Tetragonal Na4Mn4PAs3 from first principles

The starting structure is that of NaMnAs (P4/nmm), with 1/4 of the As replaced by P in one ordered arrangement.

Structure relaxed by PBEsol in the program VASP. Relaxed separately: the machine-learned potential SevenNet-l3i5.

Computing times, on virtual CPUs of a shared server
Method | k-points | One run
PBEsol (VASP) | 8×8×2 | 2.1 min on 8 CPUs
SevenNet-l3i5 | n/a | under 1 s on 1 CPU
One run is the wall time to compute the 12-atom cell from scratch, at fixed geometry with those k-points, plus any analysis of its bands, orbitals and charges, which differs between methods.

The formation energy's elemental references include antiferromagnetic fcc Mn and orthorhombic P. Bulk Na4Mn4PAs3 was computed with one antiparallel order, which can lower its symmetry. At its relaxed geometry under PBEsol, the parallel order ends about 335 meV per magnetic atom higher, and no other order was tried.

Property | PBEsol | SevenNet-l3i5
Band gap (eV) | 0.17 | n/a
Formation energy (eV/atom) | −0.387 | −0.347
Volume per atom (Å³) | 18.54 | 18.38
Bulk modulus (GPa) | n/a | 18

At 0 K, SevenNet-l3i5 finds no imaginary vibration in a supercell of 48 atoms.

The crystal is tetragonal (P4mm). Its primitive cell in JSON:
{"lattice_angstrom": [[0.0, 0.0, 3.9933], [-3.9933, 0.0, 0.0], [0.0, -13.9491, 0.0]], "species": ["Na", "Na", "Na", "Na", "P", "Mn", "Mn", "Mn", "Mn", "As", "As", "As"], "fractional": [[0.5, 0.5, 0.3217], [0.0, 0.0, 0.1738], [0.5, 0.5, 0.8248], [0.0, 0.0, 0.6824], [0.0, 0.0, 0.9031], [0.5, 0.0, 0.9948], [0.0, 0.5, 0.9948], [0.5, 0.0, 0.5015], [0.0, 0.5, 0.5015], [0.5, 0.5, 0.0989], [0.0, 0.0, 0.3967], [0.5, 0.5, 0.606]]}